Relaxed structures: PbCdSe2

Films of PbCdSe2 with (100) faces were cut to different thicknesses. Each has the bulk's composition, and bare surfaces. Indices refer to the conventional cell of the ordered crystal (Pmn21). The in-plane lattice was held at the bulk's, and all atoms relaxed.

PbCdSe2 (Pmn21), relaxed in PBEsol (GPAW):
{"group": "Pmn2_1", "cell": {"a": 4.025, "b": 7.248, "c": 7.179}, "sites": [["Cd", "2a", 0, 0.2943, 0.2721], ["Pb", "2a", 0, 0.7781, 0.2551], ["Se", "2a", 0, 0.5063, 0.5939], ["Se", "2a", 0, 0.9434, 0.8789]]}

The (100) surface of PbCdSe2 (Pmn21), 4.0 Å film, relaxed in PBEsol (GPAW):
8
Lattice="7.2471 0 0 0 7.1798 0 0 0 15.0175" pbc="T T F"
Se 3.982 0.306 6.552
Se 6.889 3.283 6.552
Pb 1.812 5.385 6.592
Cd 5.435 5.385 7.431
Cd 1.812 1.795 7.586
Pb 5.435 1.795 8.425
Se 3.265 3.896 8.465
Se 0.358 6.873 8.465

The (100) surface of PbCdSe2 (Pmn21), 6.1 Å film, relaxed in PBEsol (GPAW):
12
Lattice="7.2471 0 0 0 7.1798 0 0 0 17.035" pbc="T T F"
Se 3.589 0.843 6.356
Se 0.468 2.569 6.518
Pb 1.558 4.995 6.476
Cd 4.973 6.075 7.03
Cd 2.034 1.422 8.518
Pb 5.65 2.074 8.518
Se 3.616 4.244 8.518
Se 7.229 6.375 8.518
Cd 4.973 6.075 10.005
Se 0.468 2.569 10.517
Pb 1.558 4.995 10.559
Se 3.589 0.843 10.679

The (100) surface of PbCdSe2 (Pmn21), 8.1 Å film, relaxed in PBEsol (GPAW):
16
Lattice="7.2471 0 0 0 7.1798 0 0 0 19.0525" pbc="T T F"
Se 7.134 2.933 5.954
Se 3.843 0.406 6.39
Pb 1.503 5.17 6.43
Cd 1.595 1.39 7.023
Pb 5.542 2.109 8.122
Se 3.206 3.932 8.365
Cd 4.662 6.125 8.404
Se 0.067 6.653 8.39
Cd 2.586 2.535 10.649
Se 4.041 0.342 10.688
Se 7.18 3.063 10.662
Pb 1.705 5.699 10.931
Cd 5.652 4.98 12.03
Pb 5.744 1.58 12.622
Se 3.404 3.996 12.663
Se 0.113 6.523 13.098
